Relaxed structures from a DFT study of interstitial Ta in AlF3 (R-3c)

They can include metastable forms and reference structures, such as a clean host or a free molecule. Learned potentials proposed many of the starting structures, and made any amorphous part.

A periodic cell (Al16F48Ta, charge +3), relaxed in r2SCAN:
65
Lattice="-4.884 -8.4593 0 -9.768 0 0 -4.884 -2.8198 -8.323" pbc="T T T"
Al -14.676 -11.187 -8.275
Al -17.009 -7.085 -8.271
Al -12.29 -7.113 -8.276
Al -4.891 -2.821 -8.288
F -8.78 -7.318 -7.353
F -11.72 -5.665 -7.358
F -8.822 -3.943 -7.355
F -14.105 -9.835 -7.297
F -16.124 -8.257 -7.296
F -13.745 -7.294 -7.297
F -9.385 -9.873 -7.198
F -13.629 -3.863 -7.2
F -6.308 -3.194 -7.202
F -11.268 -8.149 -7.142
F -6.854 -5.683 -7.139
F -11.199 -3.089 -7.137
Al -14.657 -8.461 -6.326
Al -9.7 -8.382 -6.292
Al -12.181 -4.339 -6.297
Al -7.441 -4.208 -6.294
F -8.181 -8.772 -5.324
F -15.249 -7.124 -5.251
F -13.282 -5.455 -5.329
F -7.858 -2.698 -5.324
F -15.516 -9.633 -5.241
F -13.205 -8.617 -5.25
F -10.117 -7.094 -5.16
F -8.344 -5.212 -5.158
F -10.864 -4.617 -5.157
F -10.673 -9.673 -4.998
F -5.825 -4.403 -5.001
F -12.814 -2.836 -5
Al -12.514 -9.773 -4.168
Al -16.866 -9.657 -4.163
Al -14.595 -5.947 -4.17
Al -9.775 -5.642 -4.108
Ta -4.891 -2.818 -4.023
F -4.143 -4.49 -3.257
F -6.71 -2.633 -3.254
F -3.82 -1.34 -3.255
F -11.804 -8.576 -3.054
F -6.711 -8.324 -3.13
F -13.63 -6.947 -3.137
F -8.691 -6.677 -3.12
F -11.215 -6.062 -3.12
F -6.221 -5.93 -3.057
F -9.423 -4.188 -3.117
F -11.303 -2.419 -3.054
F -8.98 -1.654 -3.139
Al -12.204 -7.078 -2.025
Al -7.316 -7.024 -2.024
Al -9.806 -2.821 -2.023
Al -4.888 -2.817 -1.434
F -8.381 -8.175 -1.09
F -12.667 -5.582 -1.085
F -8.278 -3.163 -1.086
F -13.213 -8.112 -0.962
F -5.92 -7.378 -0.954
F -10.788 -7.33 -0.977
F -7.809 -5.671 -0.981
F -10.729 -3.919 -0.972
F -10.193 -1.431 -0.958
F -5.862 -4.102 -0.923
F -3.289 -3.017 -0.916
F -5.521 -1.338 -0.92

A periodic cell (Al16F48Ta, charge +3, atomic moments summing to 1.7 μB), relaxed in r2SCAN:
65
Lattice="-4.884 -8.4593 0 -9.768 0 0 -4.884 -2.8198 -8.323" pbc="T T T"
Al -17.068 -7.076 -8.292
Al -12.257 -7.1 -8.267
F -14.137 -9.859 -7.292
F -16.099 -8.186 -7.266
F -8.764 -7.402 -7.286
F -13.568 -3.916 -7.3
F -8.818 -3.911 -7.33
F -11.16 -3.117 -7.3
F -11.225 -8.181 -7.2
F -13.686 -7.322 -7.241
F -11.755 -5.717 -7.215
F -6.924 -5.675 -7.221
F -6.264 -3.244 -7.155
F -9.397 -10.002 -7.022
Al -14.629 -8.475 -6.292
Al -12.075 -4.255 -6.348
Al -7.482 -4.271 -6.277
Al -9.744 -8.374 -6.22
F -12.537 -2.699 -5.318
F -15.541 -9.552 -5.185
F -13.186 -8.734 -5.205
F -15.121 -7.091 -5.205
F -8.41 -5.29 -5.181
F -7.737 -2.792 -5.187
F -8.284 -8.769 -5.145
F -10.211 -7.062 -5.144
F -13.424 -4.971 -5.094
F -10.84 -4.572 -5.15
F -6.02 -4.64 -5.119
F -10.718 -9.57 -5.028
Ta -4.767 -2.958 -4.789
Al -12.37 -9.811 -4.092
Al -16.895 -9.71 -4.104
Al -14.73 -5.861 -4.075
Al -9.792 -5.646 -4.085
F -3.867 -1.785 -3.22
F -6.792 -8.378 -3.057
F -13.624 -6.755 -3.117
F -8.746 -6.718 -3.085
F -11.232 -5.985 -3.095
F -9.365 -4.223 -3.088
F -4.53 -4.167 -3.062
F -6.319 -2.562 -3.143
F -11.226 -2.466 -3.092
F -8.829 -1.734 -3.067
F -11.809 -8.501 -3.035
F -6.326 -5.946 -3.009
Al -12.192 -7.036 -2.019
Al -7.358 -7.029 -1.986
Al -9.781 -2.851 -2.013
Al -4.929 -2.823 -1.812
F -8.329 -8.199 -1.064
F -5.389 -1.352 -1.056
F -13.23 -8.061 -0.967
F -10.752 -7.321 -1.014
F -7.822 -5.665 -0.956
F -12.679 -5.602 -1.048
F -5.909 -3.956 -0.952
F -10.772 -3.909 -0.989
F -8.309 -3.155 -1.008
F -3.436 -3.104 -0.983
F -10.221 -1.421 -0.999
F -5.928 -7.36 -0.911
Al -9.753 -8.392 -0.019
Al -9.778 -0.024 -0.004

A periodic cell (Al16F48Ta, charge +1, atomic moments summing to 1.6 μB), relaxed in r2SCAN:
65
Lattice="-4.884 -8.4593 0 -9.768 0 0 -4.884 -2.8198 -8.323" pbc="T T T"
F -6.762 -5.663 -7.427
F -8.877 -3.986 -7.427
F -6.36 -2.99 -7.416
F -9.333 -9.846 -7.31
F -16.087 -8.12 -7.313
F -11.2 -8.12 -7.35
F -13.655 -7.374 -7.338
F -11.788 -5.618 -7.341
F -11.229 -3.141 -7.323
F -14.224 -9.869 -7.224
F -8.765 -7.355 -7.234
F -13.669 -3.886 -7.224
Al -7.335 -4.213 -6.659
Al -9.821 -8.476 -6.259
Al -14.661 -8.388 -6.255
Al -12.165 -4.239 -6.258
F -10.903 -9.564 -5.267
F -15.061 -6.903 -5.266
F -10.679 -4.631 -5.27
F -15.67 -9.413 -5.188
F -8.423 -8.831 -5.194
F -12.547 -2.845 -5.197
F -13.239 -8.504 -5.139
F -10.434 -7.184 -5.148
F -12.973 -5.406 -5.133
F -8.421 -5.864 -4.983
F -5.363 -4.337 -4.978
F -8.216 -2.448 -4.976
Al -7.333 -9.852 -4.198
Ta -7.339 -4.215 -4.194
Al -12.298 -9.609 -4.124
Al -9.946 -5.819 -4.129
Al -14.403 -5.676 -4.123
F -6.34 -5.96 -3.223
F -9.342 -4.198 -3.229
F -6.316 -2.486 -3.228
F -11.149 -2.402 -3.151
F -3.862 -1.817 -3.16
F -11.656 -8.377 -3.056
F -6.996 -8.424 -3.148
F -13.658 -6.849 -3.056
F -11.337 -5.886 -3.065
F -8.951 -6.752 -2.897
F -4.323 -4.346 -2.896
F -8.72 -1.539 -2.89
Al -7.362 -7.077 -2.056
Al -9.799 -2.755 -2.058
Al -4.838 -2.807 -2.06
Al -12.217 -7.035 -1.992
F -5.825 -7.378 -1.155
F -10.829 -3.941 -1.165
F -5.345 -1.324 -1.163
F -7.701 -5.62 -1.087
F -5.93 -3.824 -1.085
F -8.372 -3.194 -1.083
F -13.146 -8.175 -0.989
F -8.3 -8.121 -0.956
F -10.766 -7.265 -0.989
F -12.738 -5.662 -0.99
F -3.461 -3.096 -0.962
F -10.237 -1.422 -0.956
Al -14.609 -8.43 -0.019
Al -9.814 -8.409 -0.023
Al -12.228 -4.264 -0.024
Al -7.332 -4.215 -0.019

A periodic cell (Al16F48Ta, charge -1), relaxed in r2SCAN:
65
Lattice="-4.884 -8.4593 0 -9.768 0 0 -4.884 -2.8198 -8.323" pbc="T T T"
Al -9.788 -2.813 -8.275
Al -4.887 -2.842 -8.282
Al -17.03 -7.125 -8.245
F -11.679 -5.68 -7.392
F -13.626 -4.047 -7.39
F -9.242 -9.954 -7.255
F -14.179 -9.897 -7.27
F -16.057 -8.279 -7.335
F -11.194 -8.149 -7.33
F -8.688 -7.515 -7.276
F -13.664 -7.402 -7.327
F -8.739 -3.953 -7.322
F -11.194 -3.163 -7.163
F -6.304 -3.21 -7.218
F -6.829 -5.73 -7.143
Al -14.655 -8.474 -6.274
Al -12.209 -4.42 -6.315
Al -7.36 -4.263 -6.218
Al -9.155 -8.573 -5.885
F -13.225 -5.596 -5.361
F -11.106 -9.672 -5.306
F -15.127 -7.074 -5.252
F -12.903 -3.221 -5.269
F -15.607 -9.607 -5.207
F -13.312 -8.739 -5.194
F -10.081 -7.14 -5.205
F -8.345 -5.307 -5.173
F -10.821 -4.703 -5.201
F -5.869 -4.503 -5.158
F -7.981 -2.871 -5.249
F -7.649 -7.915 -5.083
Ta -4.597 -2.2 -4.259
Al -14.632 -5.742 -4.199
Al -7.574 -1.437 -4.177
Al -7.246 -9.57 -4.063
Al -9.765 -5.73 -4.145
F -9.879 -8.913 -3.352
F -4.26 -4.352 -3.318
F -6.571 -2.553 -3.24
F -12.104 -8.525 -3.089
F -13.71 -6.773 -3.088
F -8.698 -6.671 -3.058
F -11.209 -6.116 -3.139
F -6.287 -5.959 -3.106
F -9.422 -4.288 -3.104
F -11.211 -2.514 -3.08
F -8.943 -1.765 -3.132
F -6.633 -8.416 -2.887
Al -12.258 -7.095 -2.067
Al -7.289 -7.02 -2.012
Al -9.814 -2.867 -2.045
Al -4.678 -2.715 -1.823
F -12.616 -5.623 -1.084
F -7.781 -5.624 -1.064
F -5.811 -3.916 -1.112
F -8.312 -3.197 -1.07
F -13.254 -8.133 -1.005
F -8.358 -8.121 -1.02
F -10.831 -7.429 -1.001
F -10.736 -3.944 -0.955
F -10.232 -1.433 -0.998
F -5.912 -7.333 -0.893
F -5.415 -1.422 -0.864
F -3.335 -3.117 -0.793
Al -7.251 -4.302 -0.007

A periodic cell (Al16F48Ta, charge -3), relaxed in r2SCAN:
65
Lattice="-4.884 -8.4593 0 -9.768 0 0 -4.884 -2.8198 -8.323" pbc="T T T"
Al -12.237 -7.045 -8.312
Al -4.938 -2.885 -8.202
F -8.468 -3.609 -7.537
F -16.067 -8.267 -7.353
F -11.232 -8.212 -7.359
F -8.735 -7.75 -7.434
F -6.713 -5.879 -7.359
F -13.439 -3.882 -7.359
F -14.173 -9.804 -7.289
F -13.658 -7.317 -7.248
F -11.746 -5.694 -7.219
F -11.004 -3.215 -7.243
F -9.353 -10.048 -7.082
F -6.161 -3.507 -7.072
F -9.05 -5.625 -6.578
Al -7.546 -4.654 -6.376
Al -9.83 -8.562 -6.268
Al -14.636 -8.445 -6.253
Al -12.113 -4.242 -6.208
F -10.363 -7.151 -5.354
F -15.035 -7.1 -5.256
F -13.226 -5.276 -5.252
F -10.85 -9.55 -5.151
F -15.625 -9.535 -5.205
F -8.355 -8.829 -5.229
F -13.191 -8.689 -5.192
F -12.516 -2.79 -5.203
F -10.785 -4.595 -5.106
F -8.016 -2.648 -4.951
F -5.315 -3.693 -4.765
Al -9.482 -5.814 -4.454
Al -7.308 -9.813 -4.153
Al -4.956 -5.521 -4.222
Al -12.283 -9.75 -4.093
Ta -7.261 -4.514 -3.899
F -9.234 -7.384 -3.3
F -13.601 -6.709 -3.26
F -6.894 -8.371 -3.182
F -11.743 -8.438 -3.072
F -11.156 -5.96 -3.13
F -11.199 -2.38 -3.064
F -3.854 -1.761 -3.119
F -9.262 -4.006 -2.95
F -6.414 -2.452 -2.98
F -8.801 -1.509 -2.943
F -4.217 -4.269 -2.831
Al -7.643 -6.763 -2.533
F -6.03 -5.916 -2.317
Al -12.224 -6.99 -2.162
Al -4.806 -2.824 -2.03
Al -9.786 -2.725 -1.984
F -8.398 -7.875 -1.2
F -13.303 -8.027 -1.055
F -12.647 -5.618 -1.149
F -10.789 -3.942 -1.088
F -5.23 -1.343 -1.085
F -10.877 -7.362 -0.975
F -8.002 -5.506 -0.989
F -5.909 -3.779 -0.974
F -3.426 -3.093 -0.894
F -8.329 -3.004 -0.915
F -10.263 -1.454 -0.919
F -6.046 -7.542 -0.676
Al -9.681 -8.35 -0.089
Al -12.2 -4.346 -0.042

A periodic cell (Al16F48Ta, charge +5), relaxed in r2SCAN:
65
Lattice="-4.884 -8.4593 0 -9.768 0 0 -4.884 -2.8198 -8.323" pbc="T T T"
Al -9.747 -11.248 -8.269
Al -17.061 -7.096 -8.277
Al -9.809 -2.839 -8.271
Al -12.196 -7.059 -8.225
F -11.19 -8.2 -7.421
F -13.693 -7.374 -7.433
F -11.729 -5.611 -7.42
F -14.156 -9.882 -7.288
F -9.274 -9.882 -7.284
F -16.11 -8.188 -7.294
F -8.787 -7.343 -7.289
F -13.668 -3.961 -7.284
F -11.229 -3.112 -7.285
F -6.845 -5.694 -7.151
F -6.305 -3.106 -7.151
F -8.813 -3.928 -7.148
Al -7.319 -4.244 -6.353
Al -14.69 -8.46 -6.307
Al -9.749 -8.514 -6.3
Al -12.172 -4.205 -6.298
F -13.232 -8.66 -5.274
F -10.301 -7.146 -5.273
F -15.065 -6.963 -5.254
F -13.069 -5.364 -5.257
F -10.849 -9.584 -5.235
F -15.617 -9.541 -5.228
F -8.348 -8.772 -5.224
F -10.687 -4.624 -5.245
F -12.651 -2.862 -5.225
F -8.168 -5.264 -4.852
F -6.004 -4.467 -4.857
F -7.779 -2.985 -4.85
Al -17.088 -9.88 -4.29
Al -12.279 -9.598 -4.21
Al -9.967 -5.852 -4.21
Al -14.368 -5.729 -4.21
F -6.837 -8.503 -3.179
F -11.248 -2.529 -3.186
F -3.871 -1.697 -3.177
F -11.719 -8.443 -3.065
F -13.64 -6.793 -3.071
F -8.777 -6.768 -3.128
F -11.251 -5.955 -3.071
F -6.34 -5.939 -3.13
F -9.27 -4.241 -3.129
Ta -7.32 -4.245 -3.128
F -4.415 -4.245 -3.121
F -6.345 -2.555 -3.118
F -8.78 -1.707 -3.123
Al -7.394 -7.344 -2.039
Al -12.203 -7.061 -1.959
Al -4.607 -2.754 -2.037
Al -9.967 -2.63 -2.043
F -7.777 -5.497 -1.405
F -6.008 -4.014 -1.385
F -8.173 -3.215 -1.402
F -8.353 -8.283 -0.985
F -13.229 -8.169 -1.023
F -10.731 -7.393 -1.024
F -5.97 -7.357 -1.005
F -12.657 -5.618 -1.028
F -10.698 -3.856 -1.016
F -3.314 -3.111 -0.979
F -5.304 -1.513 -1.002
F -10.298 -1.335 -0.977

A periodic cell (Al16F48Ta, charge -2, atomic moments summing to 0.6 μB), relaxed in r2SCAN:
65
Lattice="-4.884 -8.4593 0 -9.768 0 0 -4.884 -2.8198 -8.323" pbc="T T T"
Al -14.555 -11.179 -8.304
Al -12.187 -7.047 -8.301
Al -9.808 -11.22 -8.231
F -11.152 -8.193 -7.368
F -6.895 -5.712 -7.356
F -16.005 -8.109 -7.274
F -8.623 -7.64 -7.318
F -11.848 -5.647 -7.278
F -13.521 -3.861 -7.259
F -8.495 -3.49 -7.3
F -9.164 -9.921 -7.185
F -14.203 -9.744 -7.248
F -13.611 -7.313 -7.215
F -9.517 -5.551 -7.21
F -11.057 -3.155 -7.238
F -6.158 -3.055 -7.104
Al -8.172 -4.946 -6.372
Al -9.778 -8.562 -6.277
Al -14.6 -8.383 -6.189
Al -12.114 -4.21 -6.233
F -10.409 -7.178 -5.348
F -10.793 -9.584 -5.168
F -8.354 -8.796 -5.184
F -14.994 -6.984 -5.158
F -13.078 -5.322 -5.192
F -12.513 -2.778 -5.165
F -15.621 -9.438 -5.147
F -13.164 -8.684 -5.137
F -10.797 -4.61 -5.129
F -5.647 -4.481 -4.963
F -7.986 -2.697 -4.871
Al -9.732 -5.999 -4.21
Al -12.212 -9.78 -4.079
Al -7.308 -9.783 -4.127
Al -14.403 -5.612 -4.108
Ta -7.545 -4.695 -4.002
F -6.965 -8.309 -3.159
F -9.397 -7.593 -3.15
F -13.5 -6.785 -3.138
F -11.171 -5.958 -3.064
F -9.321 -3.886 -3.077
F -6.291 -2.515 -3.066
F -3.856 -1.752 -3.125
F -11.68 -8.469 -3.035
F -5.999 -5.861 -3.023
F -4.211 -4.205 -3.014
F -11.19 -2.299 -3.014
F -8.732 -1.478 -2.903
Al -7.863 -6.861 -2.405
Al -12.146 -7.078 -2.022
Al -4.8 -2.798 -2.023
Al -9.759 -2.648 -1.964
F -8.316 -7.978 -1.06
F -12.603 -5.641 -1.078
F -5.876 -3.869 -1.057
F -5.205 -1.33 -1.054
F -13.142 -8.132 -0.98
F -5.751 -7.327 -0.982
F -10.716 -3.899 -1.045
F -3.361 -3.157 -1.04
F -8.3 -3.086 -0.985
F -10.76 -7.309 -0.927
F -7.839 -5.615 -0.918
F -10.24 -1.395 -0.875
Al -12.148 -4.291 -0.033

A periodic cell (Al16F48Ta, charge +2, atomic moments summing to 0.8 μB), relaxed in r2SCAN:
65
Lattice="-4.884 -8.4593 0 -9.768 0 0 -4.884 -2.8198 -8.323" pbc="T T T"
F -6.76 -5.664 -7.389
F -8.916 -3.994 -7.401
F -6.36 -2.949 -7.394
F -9.315 -9.835 -7.311
F -16.089 -8.133 -7.314
F -11.194 -8.119 -7.337
F -13.66 -7.38 -7.331
F -11.791 -5.613 -7.333
F -11.248 -3.129 -7.326
F -14.217 -9.893 -7.216
F -8.749 -7.339 -7.223
F -13.69 -3.878 -7.211
Al -7.349 -4.185 -6.743
Al -9.803 -8.475 -6.263
Al -14.67 -8.409 -6.263
Al -12.173 -4.229 -6.261
F -10.675 -4.621 -5.257
F -10.89 -9.563 -5.245
F -15.665 -9.436 -5.182
F -8.414 -8.826 -5.187
F -13.241 -8.528 -5.151
F -10.396 -7.172 -5.154
F -15.069 -6.942 -5.241
F -12.561 -2.852 -5.183
F -12.993 -5.395 -5.136
F -8.388 -5.778 -5.001
F -5.477 -4.463 -5.043
F -8.153 -2.493 -4.973
Al -7.334 -9.856 -4.19
Ta -7.323 -4.214 -4.228
Al -12.291 -9.571 -4.123
Al -9.961 -5.819 -4.131
Al -14.383 -5.724 -4.12
F -9.255 -4.167 -3.258
F -6.37 -2.559 -3.255
F -6.382 -5.914 -3.245
F -3.884 -1.82 -3.156
F -6.997 -8.42 -3.139
F -11.336 -5.87 -3.061
F -11.145 -2.409 -3.137
F -11.634 -8.371 -3.046
F -13.655 -6.87 -3.042
F -4.37 -4.335 -2.956
F -8.931 -6.723 -2.927
F -8.714 -1.547 -2.913
Al -7.374 -7.089 -2.033
Al -12.207 -7.029 -1.98
Al -4.819 -2.815 -2.032
Al -9.803 -2.727 -2.027
F -5.825 -7.363 -1.155
F -10.811 -3.935 -1.152
F -5.362 -1.335 -1.163
F -7.707 -5.622 -1.082
F -5.925 -3.833 -1.085
F -8.363 -3.184 -1.084
F -13.129 -8.18 -0.988
F -8.315 -8.143 -0.953
F -10.752 -7.243 -0.993
F -12.747 -5.651 -1
F -3.437 -3.097 -0.961
F -10.248 -1.397 -0.941
Al -14.592 -8.406 -0.019
Al -9.841 -8.407 -0.028
Al -12.217 -4.276 -0.019
Al -7.333 -4.217 -0.006

A periodic cell (Al16F48Ta, charge +4, atomic moments summing to 0.9 μB), relaxed in r2SCAN:
65
Lattice="-4.884 -8.4593 0 -9.768 0 0 -4.884 -2.8198 -8.323" pbc="T T T"
Al -17.096 -7.121 -8.301
Al -12.194 -6.973 -8.263
Al -14.614 -2.802 -8.259
F -11.199 -8.161 -7.385
F -13.631 -7.459 -7.376
F -16.094 -8.177 -7.296
F -6.838 -5.676 -7.25
F -11.735 -5.589 -7.312
F -8.83 -3.938 -7.313
F -11.274 -3.097 -7.33
F -14.201 -9.932 -7.249
F -9.274 -9.894 -7.249
F -8.767 -7.368 -7.237
F -13.721 -3.969 -7.248
F -6.332 -3.068 -7.197
Al -7.358 -4.234 -6.477
Al -14.673 -8.492 -6.282
Al -9.785 -8.513 -6.274
Al -12.22 -4.169 -6.301
F -15.021 -6.997 -5.264
F -10.749 -4.514 -5.264
F -10.85 -9.601 -5.211
F -15.679 -9.51 -5.196
F -13.241 -8.784 -5.213
F -8.404 -8.776 -5.155
F -10.328 -7.121 -5.234
F -13.085 -5.339 -5.229
F -8.338 -5.271 -5.173
F -12.674 -2.832 -5.222
F -6.023 -4.58 -4.988
F -7.804 -3.032 -4.983
Al -10.061 -5.743 -4.27
Al -14.376 -5.761 -4.186
Al -2.473 -1.429 -4.216
Al -12.256 -9.72 -4.141
Ta -7.446 -4.507 -3.446
F -8.593 -6.458 -3.259
F -9.404 -4.196 -3.155
F -3.915 -1.78 -3.151
F -6.915 -8.483 -3.13
F -13.59 -6.866 -3.112
F -6.172 -6.064 -3.092
F -11.264 -5.979 -3.083
F -4.449 -4.303 -3.116
F -6.407 -2.694 -3.149
F -11.237 -2.477 -3.12
F -8.769 -1.749 -3.097
F -11.695 -8.498 -3.038
Al -7.262 -7.251 -1.992
Al -12.214 -7.097 -1.976
Al -4.752 -2.819 -2.02
Al -9.904 -2.683 -1.982
F -7.674 -5.453 -1.436
F -5.931 -3.891 -1.139
F -8.354 -3.153 -1.101
F -5.335 -1.412 -1.083
F -13.204 -8.205 -1
F -8.384 -8.106 -1.036
F -10.744 -7.322 -1.03
F -5.882 -7.335 -0.954
F -12.705 -5.668 -1.028
F -10.779 -3.901 -1.034
F -3.402 -3.148 -0.978
F -10.316 -1.33 -0.971
Al -9.841 -8.452 -0.004

A periodic cell (Al16F48Ta, charge +5), relaxed in r2SCAN:
65
Lattice="-4.884 -8.4593 0 -9.768 0 0 -4.884 -2.8198 -8.323" pbc="T T T"
Al -7.384 -7.083 -8.303
Al -19.303 -11.173 -8.146
Al -12.187 -7.128 -8.029
F -6.304 -3.116 -7.463
F -14.259 -9.865 -7.39
F -11.664 -5.638 -7.378
F -13.675 -4.078 -7.371
F -11.32 -3.122 -7.37
F -16.167 -8.156 -7.319
F -8.872 -7.395 -7.34
F -13.742 -7.307 -7.337
F -8.818 -3.925 -7.265
F -11.216 -8.29 -7.234
F -7.018 -5.656 -7.214
F -9.15 -9.893 -7.103
Al -14.758 -8.481 -6.317
Al -12.191 -4.23 -6.32
Al -7.284 -4.152 -6.33
Al -9.734 -8.478 -6.197
F -7.756 -2.7 -5.365
F -15.68 -9.612 -5.268
F -13.272 -8.671 -5.325
F -15.132 -7.039 -5.253
F -10.224 -7.033 -5.266
F -13.045 -5.407 -5.293
F -10.706 -4.479 -5.314
F -5.806 -4.519 -5.296
F -12.747 -2.872 -5.297
F -8.311 -8.66 -5.171
F -10.756 -9.546 -5.124
F -8.16 -5.032 -4.805
Al -17.169 -9.912 -4.348
Al -12.351 -9.733 -4.331
Al -14.479 -5.668 -4.342
Al -10.004 -5.67 -4.283
F -6.851 -8.507 -3.222
F -13.671 -6.745 -3.161
F -11.284 -5.961 -3.176
F -6.256 -5.902 -3.182
F -4.439 -4.233 -3.198
F -9.481 -4.125 -3.159
F -6.664 -3.038 -3.23
F -11.386 -2.504 -3.175
F -8.875 -1.748 -3.195
F -3.969 -1.718 -3.231
F -11.845 -8.55 -3.134
F -8.769 -6.329 -3.047
Ta -7.594 -4.711 -2.69
Al -12.232 -7.079 -2.099
Al -4.748 -2.837 -2.136
Al -10.003 -2.672 -2.145
Al -6.8 -8.369 -1.564
F -8.339 -3.305 -1.309
F -10.748 -7.456 -1.162
F -6.1 -4.125 -1.242
F -10.462 -1.188 -1.212
F -8.378 -8.355 -1.058
F -12.634 -5.651 -1.078
F -5.42 -1.559 -1.119
F -13.197 -8.199 -1.048
F -7.829 -5.619 -1.005
F -10.797 -3.737 -1.004
F -3.451 -3.152 -1.046
F -5.714 -7.245 -0.921
Al -4.992 -0.05 -0.01

A periodic cell (Al16F48Ta, charge +4, atomic moments summing to 0.9 μB), relaxed in r2SCAN:
65
Lattice="-4.884 -8.4593 0 -9.768 0 0 -4.884 -2.8198 -8.323" pbc="T T T"
F -14.207 -9.899 -7.301
F -11.789 -5.638 -7.292
F -7.047 -5.527 -7.333
F -8.916 -3.903 -7.253
F -11.272 -3.094 -7.327
F -9.335 -9.901 -7.231
F -11.18 -8.14 -7.24
F -13.6 -7.417 -7.233
F -8.784 -7.396 -7.248
F -13.77 -4.034 -7.195
F -6.384 -3.155 -7.247
F -15.97 -7.835 -7.123
Ta -14.849 -5.846 -6.982
Al -9.764 -8.494 -6.151
Al -12.055 -4.19 -6.227
Al -7.564 -4.046 -6.187
Al -14.585 -8.741 -6.105
F -13.373 -5.444 -5.398
F -5.846 -4.684 -5.399
F -10.762 -9.585 -5.158
F -8.276 -8.844 -5.218
F -10.166 -7.067 -5.157
F -15.024 -7.024 -5.228
F -10.748 -4.591 -5.164
F -15.644 -9.66 -5.133
F -13.174 -8.749 -5.111
F -8.316 -5.245 -5.136
F -12.634 -2.915 -5.139
F -7.845 -2.727 -5.129
Al -9.776 -5.678 -4.091
Al -7.26 -1.387 -4.066
Al -2.467 -1.442 -4.095
Al -4.856 -5.667 -3.911
F -4.377 -4.191 -3.188
F -6.871 -8.453 -3.134
F -13.629 -6.796 -3.078
F -8.786 -6.738 -3.073
F -11.253 -5.973 -3.105
F -6.358 -5.943 -3.121
F -6.336 -2.582 -3.114
F -3.917 -1.692 -3.12
F -11.682 -8.492 -3.041
F -9.387 -4.254 -3.014
F -11.214 -2.482 -2.976
F -8.731 -1.667 -3.04
Al -7.373 -7.086 -2.07
Al -9.693 -2.782 -2.109
Al -4.872 -2.774 -2.113
Al -12.163 -7.112 -2.048
F -5.895 -7.37 -1.08
F -5.732 -3.958 -1.065
F -3.392 -3.143 -1.115
F -13.212 -8.163 -0.983
F -8.316 -8.184 -1.013
F -10.739 -7.325 -1.016
F -12.616 -5.689 -1.013
F -7.726 -5.654 -1.005
F -8.294 -3.186 -0.973
F -5.366 -1.436 -1.045
F -10.154 -1.5 -0.831
F -10.639 -3.773 -0.641
Al -9.803 -8.478 -0.072
Al -7.122 -4.273 -0.072
Al -2.644 -4.291 -0.06
Al -4.934 -8.345 -0.014

A periodic cell (Al16F48Ta, charge +4, atomic moments summing to 0.9 μB), relaxed in r2SCAN:
65
Lattice="-4.884 -8.4593 0 -9.768 0 0 -4.884 -2.8198 -8.323" pbc="T T T"
Al -7.292 -6.986 -8.267
Al -14.634 -2.835 -8.283
Al -12.268 -6.997 -8.238
Al -9.842 -2.846 -8.236
F -14.259 -9.816 -7.402
F -6.872 -5.589 -7.269
F -13.689 -3.934 -7.283
F -8.731 -3.835 -7.323
F -11.305 -3.073 -7.314
F -9.291 -9.871 -7.24
F -16.131 -8.105 -7.208
F -11.286 -8.122 -7.156
F -13.687 -7.292 -7.24
F -8.781 -7.296 -7.207
F -11.728 -5.615 -7.233
F -6.322 -3.061 -7.246
Al -9.778 -8.445 -6.402
Al -14.634 -8.413 -6.259
Al -12.278 -4.204 -6.271
Al -7.301 -4.204 -6.256
F -15.573 -9.557 -5.208
F -13.16 -8.82 -5.232
F -13.191 -5.275 -5.177
F -8.402 -5.256 -5.21
F -5.902 -4.536 -5.192
F -10.816 -4.377 -5.23
F -12.7 -2.757 -5.21
F -7.775 -2.83 -5.183
F -15.072 -7.066 -5.146
F -8.419 -8.751 -5.043
F -10.607 -9.418 -4.945
F -10.164 -7.084 -4.941
Al -14.645 -5.603 -4.202
Al -9.827 -5.294 -4.177
Al -12.015 -1.513 -4.209
Al -7.479 -1.495 -4.13
Ta -9.589 -8.337 -3.309
F -11.679 -8.386 -3.186
F -7.138 -8.38 -3.184
F -13.656 -6.685 -3.118
F -11.189 -5.887 -3.107
F -6.311 -5.906 -3.106
F -4.469 -4.2 -3.111
F -9.288 -4.07 -3.086
F -6.345 -2.418 -3.05
F -3.926 -1.72 -3.071
F -8.787 -6.501 -3.022
F -11.219 -2.471 -3.032
F -8.821 -1.621 -3.034
Al -12.325 -6.899 -2.022
Al -7.16 -6.887 -1.979
Al -4.965 -2.971 -1.949
Al -9.764 -2.758 -1.947
F -8.507 -8.155 -1.372
F -10.699 -7.481 -1.305
F -13.189 -8.098 -1.03
F -5.846 -7.363 -0.998
F -5.93 -4.021 -0.96
F -10.75 -3.897 -0.998
F -8.303 -3.086 -0.988
F -3.469 -3.148 -1.008
F -10.266 -1.36 -0.996
F -5.334 -1.444 -1.007
F -7.791 -5.655 -0.924
F -12.651 -5.594 -0.94
